Orthorhombic LuMn6Al6 from first principles

The starting structure is Materials Project mp-1222375.

Method
VASP relaxed the atoms and the lattice in PBE, with PBE PAW potentials (Al, Mn_pv, Lu_3), a 520 eV cutoff, Gaussian smearing of 0.1 eV and 5×3×3 k-points along the computed cell's own vectors. The spins are collinear and spin–orbit coupling is left out, so no moment has an orbital part. An atom's moment is the part within a sphere round it, so the atoms' moments needn't add up to the cell's. In a test, such moments on V to Ni lay typically 0.2 to 0.4 μB from measured ordered moments. In a test, a search of spin orders like the one below ended with antiparallel spins for three in four known antiferromagnets, and with parallel ones for seven in eight ferromagnets.

Computing times, on virtual CPUs of a shared Intel Xeon server
Method | k-points | Work | Runs | Total CPU time
PBE (VASP) | 5×3×3 | 1 cell of 26 atoms, relaxed | 11 | 25 h
A total includes any relaxation, mostly from another method's geometry, and further runs for band edges, spin states, other properties or references, whose cells and meshes can differ.

The PBE formation energy is against the pure elements, each relaxed by the same method, and has no fitted corrections. In a test on known compounds, such values lay typically 0.05 eV per atom from measured enthalpies, and over 0.18 in one case of ten. It doesn't show whether the crystal is stable against other compounds.

Structure
The crystal is orthorhombic (Immm). Its 26-atom cell in POSCAR format:
LuMn6Al6
1.0
-5.1001 0 0
0 0 8.4669
0 8.6239 0
Al Mn Lu
12 12 2
Direct
0 0.656 0
0 0.344 0
0 0 0.336
0 0 0.664
0.5 0.1924 0
0 0.3076 0.5
0.5 0.156 0.5
0.5 0.844 0.5
0.5 0.5 0.836
0.5 0.5 0.164
0 0.6924 0.5
0.5 0.8076 0
0.75 0.25 0.25
0.25 0.25 0.25
0.75 0.25 0.75
0.75 0.75 0.25
0 0.5 0.2578
0.5 0 0.2422
0.25 0.75 0.75
0.75 0.75 0.75
0.25 0.75 0.25
0.25 0.25 0.75
0.5 0 0.7578
0 0.5 0.7422
0 0 0
0.5 0.5 0.5

Spin moments in μB, in the same order of atoms:
PBE: 0.00 0.00 −0.03 0.03 0.00 0.00 0.00 0.00 0.03 −0.03 0.00 0.00 1.78 1.78 −1.78 1.78 −1.47 −1.47 −1.78 −1.78 1.78 −1.78 1.47 1.47 0.00 0.00

Results
Property | Method and value
Net spin moment of the 26-atom cell | PBE gives 0.00 μB
Formation energy | PBE gives −0.252 eV/atom
Volume | PBE gives 14.32 Å³ per atom

In PBE the state given has antiparallel spins that cancel, and no gap or one of under 0.1 eV. Its spins started with sizes of 4 μB on Mn. The cell was doubled to hold this order. The crystal was first relaxed from a start with parallel spins, and two other patterns of signs were then tried at that geometry. The lower lay 3 meV per atom of Mn below the first state, so it was relaxed in its turn and is the one given. The first had antiparallel spins that don't cancel, with a net moment of 8.84 μB for this cell. So small a difference leaves the true order open. The relaxation kept the symmetry of the atoms and their starting spins. Any distortions of under 0.02 Å were then averaged out.